Li2ThGeSe3S (Pm)

This crystal was modelled from Li2ThSnSe4 (P2/m) by replacing Sn by Ge, then replacing 25% of the Se by S in an ordered pattern.

Method
HSE06: hybrid DFT (our DFT code), gave the structure
r2SCAN: meta-GGA DFT (our DFT code), relaxed for itself
PET-MAD-S 1.6: machine-learned potential, relaxed for itself

Computing times, on virtual CPUs of a shared AMD EPYC server
Method | k-points | One run
HSE06 (our DFT code) | 4×6×4 | 2.1 min on 2 CPUs
r2SCAN (our DFT code) | 4×6×4 | 59 s on 1 CPU
revTPSS (VASP) | 4×6×4 | not given
TASK (VASP) | 4×6×4 | not given
DD-r2SCANH (our DFT code) | 2×3×2 | 66 s on 1 CPU
PET-MAD-S 1.6 | n/a | under 1 s on 1 CPU
One run is the wall time to compute the 8-atom cell from scratch, at fixed geometry with those k-points, plus any analysis of its bands, orbitals and charges, which differs between methods. One run of DD-r2SCANH (our DFT code) leaves out the run for its permittivity.

Spin-orbit coupling is left out of the properties listed below, though the crystal holds Th. The formation energy's elemental references include the S8 molecule.

Properties
Property | Method and value
Band gap (eV) | HSE06 gives 1.73, r2SCAN gives 1.47
Formation energy (eV/atom) | HSE06 gives −1.310, r2SCAN gives −1.350, PET-MAD-S 1.6 gives −1.386
Volume per atom (Å³) | HSE06 gives 22.93, r2SCAN gives 23.19, PET-MAD-S 1.6 gives 22.79
Harmonic-mean electron mass (m_e) | r2SCAN gives 0.812
Harmonic-mean hole mass (m_e) | r2SCAN gives 0.51

In HSE06 the gap is indirect. PBEsol in our DFT code disagrees on the band gap, giving 1.01 eV.

Stability
At 0 K, HSE06 finds it unstable, with imaginary vibration at the zone centre (down to 40i cm⁻¹), though PBEsol in our DFT code finds no imaginary vibration at the zone centre.

Structure
Monoclinic, Pm (No. 6), with a = 6.733 Å, b = 4.102 Å, c = 7.046 Å, β = 109.5°
Li 1a (0.995, 0, 0.967), 1b (0.002, 1/2, 0.511)
S 1a (0.255, 0, 0.765)
Se 1a (0.752, 0, 0.263), 1b (0.249, 1/2, 0.262), 1b (0.757, 1/2, 0.752)
Ge 1a (0.498, 0, 0.486)
Th 1b (0.492, 1/2, 0.994)